Relaxed structures: PdAg3

In PdAg3, every Pd atom was replaced by Ni, Ga or Cd. Each began in the structure of PdAg3, and the atoms and the lattice relaxed within its symmetry.

PdAg3 (P63/mmc), relaxed in r2SCAN (VASP):
{"group": "P6_3/mmc", "cell": {"a": 5.73, "c": 4.69}, "sites": [["Ag", "6h", 0.1679, 0.3358, 0.25], ["Pd", "2d", "1/3", "2/3", 0.75]]}

PdAg3 (P63/mmc), relaxed in PBEsol (VASP):
{"group": "P6_3/mmc", "cell": {"a": 5.655, "c": 4.638}, "sites": [["Ag", "6h", 0.1678, 0.3356, 0.25], ["Pd", "2d", "1/3", "2/3", 0.75]]}

PdAg3 (P63/mmc), relaxed in vdW-DF2 (VASP):
{"group": "P6_3/mmc", "cell": {"a": 6.012, "c": 4.893}, "sites": [["Ag", "6h", 0.1684, 0.3367, 0.25], ["Pd", "2d", "1/3", "2/3", 0.75]]}

NiAg3 (P63/mmc), relaxed in PBEsol (VASP):
{"group": "P6_3/mmc", "cell": {"a": 5.543, "c": 4.526}, "sites": [["Ag", "6h", 0.1697, 0.3393, 0.25], ["Ni", "2d", "1/3", "2/3", 0.75]]}

NiAg3 (P63/mmc), relaxed in vdW-DF2 (VASP):
{"group": "P6_3/mmc", "cell": {"a": 5.893, "c": 4.762}, "sites": [["Ag", "6h", 0.1705, 0.341, 0.25], ["Ni", "2d", "1/3", "2/3", 0.75]]}

GaAg3 (P63/mmc), relaxed in r2SCAN (VASP):
{"group": "P6_3/mmc", "cell": {"a": 5.786, "c": 4.668}, "sites": [["Ag", "6h", 0.168, 0.3361, 0.25], ["Ga", "2d", "1/3", "2/3", 0.75]]}

GaAg3 (P63/mmc), relaxed in PBEsol (VASP):
{"group": "P6_3/mmc", "cell": {"a": 5.72, "c": 4.616}, "sites": [["Ag", "6h", 0.168, 0.336, 0.25], ["Ga", "2d", "1/3", "2/3", 0.75]]}

GaAg3 (P63/mmc), relaxed in vdW-DF2 (VASP):
{"group": "P6_3/mmc", "cell": {"a": 6.124, "c": 5.003}, "sites": [["Ag", "6h", 0.1662, 0.3324, 0.25], ["Ga", "2d", "1/3", "2/3", 0.75]]}

CdAg3 (P63/mmc), relaxed in r2SCAN (VASP):
{"group": "P6_3/mmc", "cell": {"a": 5.879, "c": 4.802}, "sites": [["Ag", "6h", 0.1653, 0.3305, 0.25], ["Cd", "2d", "1/3", "2/3", 0.75]]}

CdAg3 (P63/mmc), relaxed in vdW-DF2 (VASP):
{"group": "P6_3/mmc", "cell": {"a": 6.204, "c": 5.029}, "sites": [["Ag", "6h", 0.1648, 0.3295, 0.25], ["Cd", "2d", "1/3", "2/3", 0.75]]}

CdAg3 (P63/mmc), held on the lattice of PdAg3, relaxed in r2SCAN (VASP):
{"group": "P6_3/mmc", "cell": {"a": 5.73, "c": 4.69}, "sites": [["Ag", "6h", 0.1656, 0.3312, 0.25], ["Cd", "2d", "1/3", "2/3", 0.75]]}

CdAg3 (P63/mmc), held on the lattice of PdAg3, relaxed in PBEsol (VASP):
{"group": "P6_3/mmc", "cell": {"a": 5.655, "c": 4.637}, "sites": [["Ag", "6h", 0.1656, 0.3312, 0.25], ["Cd", "2d", "1/3", "2/3", 0.75]]}

CdAg3 (P63/mmc), held on the lattice of PdAg3, relaxed in vdW-DF2 (VASP):
{"group": "P6_3/mmc", "cell": {"a": 6.012, "c": 4.893}, "sites": [["Ag", "6h", 0.1654, 0.3307, 0.25], ["Cd", "2d", "1/3", "2/3", 0.75]]}
